Relaxed structures: Hf5N5O2

In Hf5N5O2, every N atom was replaced by C, P or As. Each began in the structure of Hf5N5O2, and the atoms and the lattice relaxed within its symmetry.

Hf5C5O2 (C2/m), relaxed in PBE:
{"group": "C2/m", "cell": {"a": 10.968, "b": 3.283, "c": 8.969, "beta": 114.53}, "sites": [["C", "2d", 0, 0.5, 0.5], ["C", "4i", 0.1551, 0.5, 0.1431], ["C", "4i", 0.2192, 0.5, 0.3253], ["Hf", "2a", 0, 0, 0], ["Hf", "4i", 0.1133, 0, 0.4314], ["Hf", "4i", 0.1787, 0.5, 0.7633], ["O", "4i", 0.0619, 0, 0.8075]]}

Hf5C5O2 (C2/m), held on the lattice of Hf5N5O2, relaxed in PBE:
{"group": "C2/m", "cell": {"a": 10.443, "b": 3.078, "c": 9.148, "beta": 105.47}, "sites": [["C", "2d", 0, 0.5, 0.5], ["C", "4i", 0.1626, 0.5, 0.1366], ["C", "4i", 0.2161, 0.5, 0.3169], ["Hf", "2a", 0, 0, 0], ["Hf", "4i", 0.1134, 0, 0.4249], ["Hf", "4i", 0.1789, 0.5, 0.7739], ["O", "4i", 0.0411, 0, 0.7923]]}
